Relaxed structures: HgGeSe

Films of HgGeSe with (100) faces were cut to different thicknesses. Each has the bulk's composition, and bare surfaces. Indices refer to the conventional cell of the ordered crystal (Pmn21). The in-plane lattice was held at the bulk's, and all atoms relaxed.

The (100) surface of HgGeSe (Pmn21), 7.8 Å film, relaxed in PBEsol:
12
Lattice="7.1032 0 0 0 5.5742 0 0 0 18.8222" pbc="T T F"
Se 3.035 3.077 6.347
Ge 2.913 5.502 6.663
Hg 0.248 2.808 7.534
Hg 0.6 0.021 8.173
Ge 4.414 2.837 8.418
Se 4.569 0.231 8.543
Se 2.535 3.018 10.279
Ge 2.69 0.05 10.404
Hg 6.503 2.808 10.65
Hg 6.855 0.021 11.288
Ge 4.19 2.715 12.16
Se 4.068 0.29 12.475

The (100) surface of HgGeSe (Pmn21), 7.8 Å film, relaxed in r2SCAN:
12
Lattice="7.7096 0 0 0 5.8778 0 0 0 18.8222" pbc="T T F"
Se 3.277 3.268 6.47
Ge 3.247 5.686 6.473
Hg 0.978 0.087 8.011
Hg 0.384 3.022 7.986
Se 4.744 0.306 8.439
Ge 4.68 2.894 8.447
Se 2.965 3.245 10.383
Ge 3.03 5.833 10.375
Hg 7.326 0.083 10.837
Hg 6.732 3.026 10.811
Ge 4.463 2.747 12.349
Se 4.433 0.329 12.352

The (100) surface of HgGeSe (Pmn21), 9.7 Å film, relaxed in PBEsol:
15
Lattice="7.1032 0 0 0 5.5742 0 0 0 20.7629" pbc="T T F"
Se 2.871 3.02 6.486
Ge 2.676 5.453 6.614
Hg 7.055 2.672 7.35
Hg 0.469 5.485 8.237
Se 4.321 0.179 8.486
Ge 4.267 2.795 8.522
Se 2.407 2.986 10.381
Hg 6.38 3.8 10.381
Ge 2.575 5.523 10.381
Ge 4.267 2.795 12.241
Se 4.321 0.179 12.277
Hg 0.469 5.485 12.526
Hg 7.055 2.672 13.413
Ge 2.676 5.453 14.149
Se 2.871 3.02 14.277

The (100) surface of HgGeSe (Pmn21), 9.7 Å film, relaxed in r2SCAN:
15
Lattice="7.7096 0 0 0 5.8778 0 0 0 20.7629" pbc="T T F"
Se 3.246 3.28 6.565
Ge 2.912 5.67 6.578
Hg 7.684 2.639 7.55
Hg 0.689 5.589 8.212
Se 4.476 0.322 8.468
Ge 4.55 2.918 8.59
Se 2.7 3.285 10.381
Hg 6.733 4.386 10.381
Ge 2.801 5.816 10.381
Ge 4.55 2.918 12.173
Se 4.476 0.322 12.295
Hg 0.689 5.589 12.551
Hg 7.684 2.639 13.213
Se 3.246 3.28 14.198
Ge 2.912 5.67 14.185

The (100) surface of HgGeSe (Pmn21), 11.6 Å film, relaxed in PBEsol:
18
Lattice="7.1032 0 0 0 5.5742 0 0 0 22.7037" pbc="T T F"
Se 3.464 3.049 6.422
Ge 3.343 5.47 6.669
Hg 0.537 2.858 7.543
Hg 0.957 0.073 8.093
Ge 4.81 2.829 8.519
Se 4.878 0.203 8.644
Se 2.806 3.014 10.241
Ge 2.882 5.562 10.323
Hg 6.785 2.835 10.832
Hg 0.318 0.048 11.871
Ge 4.221 2.775 12.381
Se 4.297 0.227 12.463
Se 2.225 2.99 14.059
Ge 2.293 0.042 14.185
Hg 6.146 2.861 14.611
Hg 6.566 0.071 15.161
Ge 3.76 2.683 16.035
Se 3.639 0.262 16.281

The (100) surface of HgGeSe (Pmn21), 11.6 Å film, relaxed in r2SCAN:
18
Lattice="7.7096 0 0 0 5.8778 0 0 0 22.7037" pbc="T T F"
Se 3.735 3.31 6.566
Ge 3.675 5.702 6.562
Hg 0.464 3.144 7.815
Hg 1.26 0.21 7.937
Se 5.04 0.33 8.611
Ge 5.085 2.948 8.594
Se 3.142 3.311 10.3
Ge 3.138 5.852 10.308
Hg 7.408 2.497 10.922
Hg 0.302 5.436 11.782
Se 4.567 0.372 12.403
Ge 4.571 2.913 12.395
Ge 2.625 0.009 14.11
Se 2.67 3.269 14.092
Hg 6.45 3.149 14.767
Hg 7.245 0.205 14.889
Se 3.975 0.371 16.138
Ge 4.035 2.763 16.141
